Relaxed structures: Hf2TiO6

In Hf2TiO6, every Ti atom was replaced by V, Zr or Sn. Each began in the structure of Hf2TiO6, and the atoms and the lattice relaxed within its symmetry.

Hf2TiO6 (P-3m1), unstable to distortion according to a learned potential, relaxed in PBEsol:
{"group": "P-3m1", "cell": {"a": 3.528, "c": 8.496}, "sites": [["Hf", "2d", "1/3", "2/3", 0.6754], ["O", "2c", 0, 0, 0.2378], ["O", "2d", "1/3", "2/3", 0.4126], ["O", "2d", "1/3", "2/3", 0.928], ["Ti", "1a", 0, 0, 0]]}

Hf2ZrO6 (P-3m1), unstable to distortion according to a learned potential, relaxed in PBEsol:
{"group": "P-3m1", "cell": {"a": 3.571, "c": 8.749}, "sites": [["Hf", "2d", "1/3", "2/3", 0.666], ["O", "2c", 0, 0, 0.2513], ["O", "2d", "1/3", "2/3", 0.4169], ["O", "2d", "1/3", "2/3", 0.9156], ["Zr", "1a", 0, 0, 0]]}

Hf2SnO6 (P-3m1), unstable to distortion according to a learned potential, relaxed in PBEsol:
{"group": "P-3m1", "cell": {"a": 3.541, "c": 8.945}, "sites": [["Hf", "2d", "1/3", "2/3", 0.6643], ["O", "2c", 0, 0, 0.2516], ["O", "2d", "1/3", "2/3", 0.4191], ["O", "2d", "1/3", "2/3", 0.9144], ["Sn", "1a", 0, 0, 0]]}

Hf2ZrO6 (P-3m1), held on the lattice of Hf2TiO6, relaxed in PBEsol:
{"group": "P-3m1", "cell": {"a": 3.528, "c": 8.496}, "sites": [["Hf", "2d", "1/3", "2/3", 0.6662], ["O", "2c", 0, 0, 0.2523], ["O", "2d", "1/3", "2/3", 0.4156], ["O", "2d", "1/3", "2/3", 0.9168], ["Zr", "1a", 0, 0, 0]]}
